ScCoBC (Pmc21)

This crystal was modelled from ScCoC2 (Amm2) by making a 3 + 3 superlattice of C and B (001) planes (on the ordered crystal's own axes), then rearranging the B and C atoms into a pattern of space group Pmc21.

Method
Structure relaxed by r2SCAN in our DFT code. Also run on that structure: the hybrid HSE06 (our DFT code). Relaxed separately: PBEsol (our DFT code) and the machine-learned potential MACE-MPA-0.

Computing times, on virtual CPUs of a shared AMD EPYC server
Method | k-points | One run
r2SCAN (our DFT code) | 10×7×2 | 2.4 min on 2 CPUs
r2SCAN (VASP) | 10×7×2 | not given
PBEsol (our DFT code) | 10×7×2 | 2.4 min on 1 CPU
v2-sregTM (VASP) | 10×7×2 | not given
r2SCAN+rVV10 (our DFT code) | 10×7×2 | 1.7 min on 2 CPUs
HSE06 (our DFT code) | 10×7×2 | 6.3 min on 8 CPUs
MACE-MPA-0 | n/a | under 1 s on 1 CPU
One run is the wall time to compute the 24-atom cell from scratch, at fixed geometry with those k-points, plus any analysis of its bands, orbitals and charges, which differs between methods.

The properties listed below are for a state with no moment on Co. The formation energy's elemental references include diamond-cubic C. HSE06 tends to make a metal's bands too wide and its moments too large, so a GGA is often nearer to measurement. The density of states is a broadened average over interpolated bands, and can be 20% or more from the value at the Fermi level itself.

Structure
Orthorhombic, Pmc21 (No. 26), with a = 3.346 Å, b = 4.595 Å, c = 17.211 Å
B 2b (1/2, 0.113, 0.5956), 2b (1/2, 0.070, 0.9329), 2b (1/2, 0.409, 0.2635)
C 2b (1/2, 0.086, 0.2642), 2b (1/2, 0.566, 0.0990), 2b (1/2, 0.607, 0.4295)
Sc 2a (0, 0.295, 0.4979), 2a (0, 0.222, 0.8315), 2a (0, 0.256, 0.1633)
Co 2b (1/2, 0.230, 0.0378), 2b (1/2, 0.276, 0.3703), 2b (1/2, 0.246, 0.7043)

Properties
Property | r2SCAN | HSE06 | PBEsol | MACE-MPA-0
Formation energy (eV/atom) | −0.392 | n/a | −0.387 | −0.403
Volume per atom (Å³) | 11.02 | n/a | 10.74 | 10.91
Bulk modulus (GPa) | n/a | n/a | n/a | 156
Density of states within 0.4 eV of E_F (states/eV per atom) | 0.56 | 0.35 | 0.63 | n/a

It has no band gap in r2SCAN. It has none in HSE06 either.

Stability
At 0 K, MACE-MPA-0 finds no imaginary vibration at the zone centre.